Ga2B6N5P3 (P3m1)

Ga2B6N5P3 was derived from Al2B6N5P3 (P3m1; itself made from BN by substitution) by replacing Al by Ga.

How was it computed?
r2SCAN: meta-GGA DFT (VASP), gave the structure
HSE06: hybrid DFT (VASP), at the r2SCAN geometry

Computing times, on virtual CPUs of a shared Intel Xeon server
Method | k-points | One run
r2SCAN (VASP) | 12×12×2 | 4 min on 2 CPUs
TASK (VASP) | 12×12×2 | 16 min on 2 CPUs
Hartree-Fock (VASP) | 7×7×1 | 7.3 min on 16 CPUs
HSE06 (VASP) | 12×12×2 | 53 min on 16 CPUs
One run is the wall time to compute the 16-atom cell from scratch, at fixed geometry with those k-points, plus any analysis of its bands, orbitals and charges, which differs between methods. HSE06 (VASP) takes its exact exchange from every second k-point along each axis.

A machine-learned potential finds that this structure, once disturbed, distorts and gains at least 245 meV per atom. The formation energy's elemental references include orthorhombic P.

Where are the atoms?
The crystal is trigonal (P3m1). Its primitive cell in extended XYZ format, in Å:
16
Lattice="2.5769 0 -1.4878 -2.5769 0 -1.4878 0 19.8752 0" pbc="T T T"
B 0 4.571 0
B 0.859 2.443 -1.488
B 0 9.405 0
B 0.859 7.291 -1.488
B 0 0.386 0
B 0.859 17.537 -1.488
N 0 2.976 0
N 0.859 0.899 -1.488
N 0 7.806 0
N 0 13.29 0
N 0.859 15.968 -1.488
Ga 0 15.211 0
Ga 0.859 12.512 -1.488
P 0.859 5.332 -1.488
P 0.859 10.167 -1.488
P 0 18.303 0

What is known of its stability?
At 0 K, the machine-learned potential MACE-MPA-0 finds no imaginary vibration in a supercell of 64 atoms.

What does the calculation predict?
Property | Method and value
Band gap (eV) | r2SCAN gives 0.63, HSE06 gives 1.33
Formation energy (eV/atom) | r2SCAN gives −0.370
Volume per atom (Å³) | r2SCAN gives 9.52
Harmonic-mean electron mass (m_e) | r2SCAN gives 0.387

In r2SCAN the gap is direct; the valence edge is mainly P p and B p. Hartree-Fock typically makes a semiconductor's gap 5.9 eV too wide. Hartree-Fock in the program VASP disagrees on the band gap, giving 7.25 eV. The tight-binding model GFN1-xTB disagrees on the harmonic-mean electron mass, giving 0.586 m_e.